Relaxed structures: PtAs

The amount of Ge in PtAs was varied, by putting it in place of one As atom in cells of 32, 16 and 8 atoms. In each cell the atoms and the lattice relaxed.

PtAs (P63/mmc), relaxed in PBE (GPAW):
{"group": "P6_3/mmc", "cell": {"a": 3.924, "c": 5.488}, "sites": [["As", "2d", "1/3", "2/3", 0.75], ["Pt", "2a", 0, 0, 0]]}

Ge substituting for As in PtAs (P63/mmc), 6.25% Ge, relaxed in r2SCAN (VASP):
{"group": "P-6m2", "cell": {"a": 7.749, "c": 10.933}, "sites": [["As", "1b", 0, 0, 0.5], ["As", "2h", "1/3", "2/3", 0.2562], ["As", "3j", 0.5002, 0.0005, 0], ["As", "3k", 0.5001, 0.0002, 0.5], ["As", "6n", 0.3321, 0.166, 0.2491], ["Ge", "1a", 0, 0, 0], ["Pt", "2i", "2/3", "1/3", 0.1257], ["Pt", "2i", "2/3", "1/3", 0.3752], ["Pt", "6n", 0.1638, 0.3275, 0.1238], ["Pt", "6n", 0.1672, 0.3344, 0.3742]]}

Ge substituting for As in PtAs (P63/mmc), 6.25% Ge, relaxed in PBEsol (VASP):
{"group": "P-6m2", "cell": {"a": 7.746, "c": 10.798}, "sites": [["As", "1b", 0, 0, 0.5], ["As", "2h", "1/3", "2/3", 0.2537], ["As", "3j", 0.5001, 0.0003, 0], ["As", "3k", 0.5001, 0.0001, 0.5], ["As", "6n", 0.3323, 0.1661, 0.2495], ["Ge", "1a", 0, 0, 0], ["Pt", "2i", "2/3", "1/3", 0.1255], ["Pt", "2i", "2/3", "1/3", 0.375], ["Pt", "6n", 0.1644, 0.3288, 0.1242], ["Pt", "6n", 0.1673, 0.3346, 0.3744]]}

Ge substituting for As in PtAs (P63/mmc), 6.25% Ge, relaxed in PBE (CP2K):
{"group": "P-6m2", "cell": {"a": 7.875, "c": 10.959}, "sites": [["As", "1b", 0, 0, 0.5], ["As", "2h", "1/3", "2/3", 0.2546], ["As", "3j", 0.5001, 0.0002, 0], ["As", "3k", 0.5001, 0.0003, 0.5], ["As", "6n", 0.3323, 0.1662, 0.2494], ["Ge", "1a", 0, 0, 0], ["Pt", "2i", "2/3", "1/3", 0.1255], ["Pt", "2i", "2/3", "1/3", 0.3751], ["Pt", "6n", 0.1644, 0.3289, 0.1242], ["Pt", "6n", 0.1672, 0.3344, 0.3745]]}

Ge substituting for As in PtAs (P63/mmc), 12.5% Ge, relaxed in r2SCAN (VASP):
{"group": "Fmm2", "cell": {"a": 7.743, "b": 10.946, "c": 13.387}, "sites": [["As", "4a", 0, 0, 0.2084], ["As", "8b", 0.25, 0.25, 0.2912], ["As", "8c", 0, 0.2437, 0.5419], ["As", "8d", 0.249, 0, 0.4584], ["Ge", "4a", 0, 0, 0.7086], ["Pt", "8c", 0, 0.1232, 0.8723], ["Pt", "8c", 0, 0.1264, 0.3753], ["Pt", "16e", 0.2441, 0.1246, 0.6262]]}

Ge substituting for As in PtAs (P63/mmc), 12.5% Ge, relaxed in PBEsol (VASP):
{"group": "Fmm2", "cell": {"a": 7.722, "b": 10.827, "c": 13.397}, "sites": [["As", "4a", 0, 0, 0.9584], ["As", "8b", 0.25, 0.25, 0.0411], ["As", "8c", 0, 0.2462, 0.2916], ["As", "8d", 0.2491, 0, 0.2086], ["Ge", "4a", 0, 0, 0.4589], ["Pt", "8c", 0, 0.1238, 0.6228], ["Pt", "8c", 0, 0.126, 0.1252], ["Pt", "16e", 0.2449, 0.1248, 0.376]]}

Ge substituting for As in PtAs (P63/mmc), 12.5% Ge, relaxed in PBE (CP2K):
{"group": "Fmm2", "cell": {"a": 7.847, "b": 10.985, "c": 13.642}, "sites": [["As", "4a", 0, 0, 0.9586], ["As", "8b", 0.25, 0.25, 0.041], ["As", "8c", 0, 0.2454, 0.2915], ["As", "8d", 0.2493, 0, 0.2087], ["Ge", "4a", 0, 0, 0.4591], ["Pt", "8c", 0, 0.1237, 0.6229], ["Pt", "8c", 0, 0.1259, 0.1252], ["Pt", "16e", 0.2454, 0.1247, 0.3759]]}

Ge substituting for As in PtAs (P63/mmc), 25% Ge, relaxed in r2SCAN (VASP):
8
Lattice="3.8566 0 0 -1.9283 3.3399 0 0 0 10.9391" pbc="T T T"
Pt 0 0 0.029
Ge 1.928 1.113 1.367
Pt 0 0 2.706
As 0 2.227 4.117
Pt 0 0 5.453
As 1.928 1.113 6.837
Pt 0 0 8.221
As 0 2.227 9.557

Ge substituting for As in PtAs (P63/mmc), 25% Ge, relaxed in PBEsol (VASP):
8
Lattice="3.8537 0 0 -1.9269 3.3374 0 0 0 10.818" pbc="T T T"
Pt 0 0 0.02
Ge 1.927 1.112 1.352
Pt 0 0 2.684
As 0 2.225 4.066
Pt 0 0 5.398
As 1.927 1.112 6.761
Pt 0 0 8.125
As 0 2.225 9.457

Ge substituting for As in PtAs (P63/mmc), 25% Ge, relaxed in PBE (GPAW):
8
Lattice="3.9047 0 0 -1.9524 3.3816 0 0 0 10.9796" pbc="T T T"
Pt 0 0 0.025
Ge 1.952 1.127 1.372
Pt 0 0 2.72
As 0 2.254 4.134
Pt 0 0 5.476
As 1.952 1.127 6.862
Pt 0 0 8.248
As 0 2.254 9.591
